Tetragonal Hg2GeSiBi4 from first principles

This crystal was derived from Hg2GeSiAs4 (I-4) by replacing As by Bi.

How was it computed?
We optimised the atoms and lattice with plane-wave r2SCAN in our DFT code, keeping the symmetry. For comparison we relaxed it with the machine-learned potential MACE-MPA-0 and mBEEF (VASP).

Computing times, on virtual CPUs of a shared AMD EPYC server
Method | k-points | One run
r2SCAN (our DFT code) | 8×8×8 | 3.5 min on 1 CPU
mBEEF (VASP) | 8×8×8 | not given
r2SCAN+rVV10+SOC (our DFT code) | 8×8×8 | 2 min on 6 CPUs
HSE06 (our DFT code) | 8×8×8 | 82 s on 16 CPUs
MACE-MPA-0 | n/a | under 1 s on 1 CPU
One run is the wall time to compute the 8-atom cell from scratch, at fixed geometry with those k-points, plus any analysis of its bands, orbitals and charges, which differs between methods.

mBEEF is a meta-GGA that was fitted to molecules, solids and adsorption together. The density of states is a broadened average over interpolated bands, and can be 20% or more from the value at the Fermi level itself.

Where are the atoms?
The crystal is tetragonal (I-4). Its primitive cell in fractional coordinates:
a, b, c = 7.854, 7.854, 7.854 Å; α, β, γ = 130.17°, 130.17°, 73.13°
Si 0.75 0.25 0.5
Ge 0.5 0.5 0
Bi 0.398 0.8814 0.0255
Bi 0.1186 0.1442 0.5166
Bi 0.8558 0.3725 0.9745
Bi 0.6275 0.602 0.4834
Hg 0 0 0
Hg 0.25 0.75 0.5

What does the calculation predict?
Property | Method and value
Formation energy (eV/atom) | r2SCAN gives 0.230, MACE-MPA-0 gives 0.235, mBEEF gives 0.181
Volume per atom (Å³) | r2SCAN gives 34.53, MACE-MPA-0 gives 36.22, mBEEF gives 34.03
Density of states at E_F (states/eV per atom) | r2SCAN gives 0.13, mBEEF gives 0.15
Highest phonon at Γ (cm⁻¹) | r2SCAN gives 277, MACE-MPA-0 gives 252

It has no band gap in r2SCAN. It has none in HSE06 either.

What is known of its stability?
At 0 K, r2SCAN finds a vibration that is very soft or unstable. In r2SCAN it is unstable against its elements.